Crystal record: EuNd2Pd5Sn5 (C2/m)

The starting structure is that of Nd3Pd5Sn5 (C2/m), with the Nd on one of its sites replaced by Eu.

VASP relaxed the atoms and the lattice in PBE+U, with PBE PAW potentials (Pd, Sn_d, Nd_3, Eu), a 520 eV cutoff, Gaussian smearing of 0.1 eV, U = 6 eV on Eu f and 6×6×2 k-points along the computed cell's own vectors. The spins are collinear and spin–orbit coupling is left out, so no moment has an orbital part. An atom's moment is the part within a sphere round it, so the atoms' moments needn't add up to the cell's. In a test, a search of spin orders like the one below ended with antiparallel spins for three in four known antiferromagnets, and with parallel ones for seven in eight ferromagnets.

Computing times, on virtual CPUs of a shared server
Method | k-points | Work | Runs | Total CPU time
PBE+U (VASP) | 6×6×2 | 1 cell of 26 atoms, relaxed | 5 | 51 h
A total includes any relaxation, mostly from another method's geometry, and further runs for band edges, spin states, other properties or references, whose cells and meshes can differ.

The 4f electrons of Nd are frozen in the core, as in Nd³⁺, so no computed moment includes theirs. By Hund's rules the free ion has 3.27 μB, from spin and orbit together, and a crystal's field can lower that. The PBE+U formation energy is against the pure elements, each relaxed by the same method, and has no fitted corrections. In a test on known compounds, such values lay typically 0.05 eV per atom from measured enthalpies, and over 0.18 in one case of ten. It doesn't show whether the crystal is stable against other compounds.

The crystal is monoclinic (C2/m). Its 26-atom cell in POSCAR format:
EuNd2Pd5Sn5
1.0
0 -4.6302 0
-8.8372 2.3151 0.043
2.3843 0 -14.288
Pd Sn Nd Eu
10 10 4 2
Direct
0.469 0.938 0.1103
0.531 0.062 0.8897
0.2198 0.4396 0.7421
0.7802 0.5604 0.2579
0.2608 0.5215 0.4335
0.7392 0.4785 0.5665
0.2637 0.5275 0.0729
0.7363 0.4725 0.9271
0.0124 0.0249 0.4049
0.9876 0.9751 0.5951
0.0314 0.0628 0.2204
0.9686 0.9372 0.7796
0.1505 0.3011 0.5525
0.8495 0.6989 0.4475
0.203 0.406 0.2399
0.797 0.594 0.7601
0.8472 0.6944 0.0934
0.1528 0.3056 0.9066
0.5 0 0.5
0 0 0
0.363 0.7261 0.6287
0.637 0.2739 0.3713
0.6365 0.273 0.0856
0.3635 0.727 0.9144
0.3997 0.7994 0.2844
0.6003 0.2006 0.7156

Spin moments in μB, without the 4f electrons of Nd, in the same order of atoms:
PBE+U: 0.00 0.00 0.00 0.00 0.00 0.00 0.00 0.00 0.00 0.00 0.00 0.00 0.00 0.00 0.00 0.00 0.00 0.00 0.00 0.00 0.00 0.00 0.00 0.00 6.72 6.72

Net spin moment of the 26-atom cell, without the 4f electrons of Nd: PBE+U gives 14.16 μB
Formation energy: PBE+U gives −0.748 eV/atom
Volume: PBE+U gives 22.47 Å³ per atom

In PBE+U the state given has parallel spins, and no gap or one of under 0.1 eV. Its spins started with sizes of 7 μB on Eu. The crystal was first relaxed from a start with parallel spins, and one other pattern of signs was then tried at that geometry. The first state is the one given. The other had antiparallel spins that cancel, and lay within 1 meV per atom of Eu of it, above or below. So small a difference leaves the true order open. The relaxation kept the symmetry of the atoms and their starting spins. Any distortions of under 0.02 Å were then averaged out.